Relaxed structures: Ta3Sn

In Ta3Sn, one Sn atom in 8 was replaced by Li, Mg or V. All runs used one cell of 32 atoms, in which the atoms and the lattice relaxed.

Ta3Sn (Pm-3n), relaxed in HSE12s:
{"group": "Pm-3n", "cell": {"a": 5.291}, "sites": [["Sn", "2a", 0, 0, 0], ["Ta", "6d", 0, 0.25, 0.5]]}

Li substituting for Sn in Ta3Sn (Pm-3n), 1 in 8, relaxed in r2SCAN:
{"group": "Im-3", "cell": {"a": 10.56}, "sites": [["Li", "2a", 0, 0, 0], ["Sn", "6b", 0, 0, 0.5], ["Sn", "8c", 0.25, 0.25, 0.25], ["Ta", "24g", 0, 0.1241, 0.2456], ["Ta", "24g", 0, 0.3744, 0.2498]]}

Li substituting for Sn in Ta3Sn (Pm-3n), 1 in 8, relaxed in PBEsol:
{"group": "Im-3", "cell": {"a": 10.492}, "sites": [["Li", "2a", 0, 0, 0], ["Sn", "6b", 0, 0, 0.5], ["Sn", "8c", 0.25, 0.25, 0.25], ["Ta", "24g", 0, 0.1242, 0.2448], ["Ta", "24g", 0, 0.3745, 0.25]]}

Li substituting for Sn in Ta3Sn (Pm-3n), 1 in 8, relaxed in HSE06:
{"group": "Im-3", "cell": {"a": 10.56}, "sites": [["Li", "2a", 0, 0, 0], ["Sn", "6b", 0, 0, 0.5], ["Sn", "8c", 0.25, 0.25, 0.25], ["Ta", "24g", 0, 0.1244, 0.2452], ["Ta", "24g", 0, 0.3744, 0.2496]]}

Mg substituting for Sn in Ta3Sn (Pm-3n), 1 in 8, relaxed in r2SCAN:
{"group": "Im-3", "cell": {"a": 10.582}, "sites": [["Mg", "2a", 0, 0, 0], ["Sn", "6b", 0, 0, 0.5], ["Sn", "8c", 0.25, 0.25, 0.25], ["Ta", "24g", 0, 0.1245, 0.249], ["Ta", "24g", 0, 0.3747, 0.2493]]}

Mg substituting for Sn in Ta3Sn (Pm-3n), 1 in 8, relaxed in PBEsol:
{"group": "Im-3", "cell": {"a": 10.515}, "sites": [["Mg", "2a", 0, 0, 0], ["Sn", "6b", 0, 0, 0.5], ["Sn", "8c", 0.25, 0.25, 0.25], ["Ta", "24g", 0, 0.1246, 0.2488], ["Ta", "24g", 0, 0.3748, 0.2494]]}

Mg substituting for Sn in Ta3Sn (Pm-3n), 1 in 8, relaxed in HSE06:
{"group": "Im-3", "cell": {"a": 10.582}, "sites": [["Mg", "2a", 0, 0, 0], ["Sn", "6b", 0, 0, 0.5], ["Sn", "8c", 0.25, 0.25, 0.25], ["Ta", "24g", 0, 0.1246, 0.2493], ["Ta", "24g", 0, 0.3748, 0.2491]]}

V substituting for Sn in Ta3Sn (Pm-3n), 1 in 8, relaxed in r2SCAN:
{"group": "Im-3", "cell": {"a": 10.556}, "sites": [["Sn", "6b", 0, 0, 0.5], ["Sn", "8c", 0.25, 0.25, 0.25], ["Ta", "24g", 0, 0.1234, 0.2431], ["Ta", "24g", 0, 0.3756, 0.2484], ["V", "2a", 0, 0, 0]]}

V substituting for Sn in Ta3Sn (Pm-3n), 1 in 8, relaxed in PBEsol:
{"group": "Im-3", "cell": {"a": 10.489}, "sites": [["Sn", "6b", 0, 0, 0.5], ["Sn", "8c", 0.25, 0.25, 0.25], ["Ta", "24g", 0, 0.1235, 0.2428], ["Ta", "24g", 0, 0.3757, 0.2484], ["V", "2a", 0, 0, 0]]}

V substituting for Sn in Ta3Sn (Pm-3n), 1 in 8, relaxed in HSE06:
{"group": "Im-3", "cell": {"a": 10.554}, "sites": [["Sn", "6b", 0, 0, 0.5], ["Sn", "8c", 0.25, 0.25, 0.25], ["Ta", "24g", 0, 0.1234, 0.2421], ["Ta", "24g", 0, 0.3756, 0.2482], ["V", "2a", 0, 0, 0]]}

V substituting for Sn in Ta3Sn (Pm-3n), 1 in 8, relaxed in HSE12s:
{"group": "Im-3", "cell": {"a": 10.55}, "sites": [["Sn", "6b", 0, 0, 0.5], ["Sn", "8c", 0.25, 0.25, 0.25], ["Ta", "24g", 0, 0.1233, 0.2424], ["Ta", "24g", 0, 0.3755, 0.2483], ["V", "2a", 0, 0, 0]]}
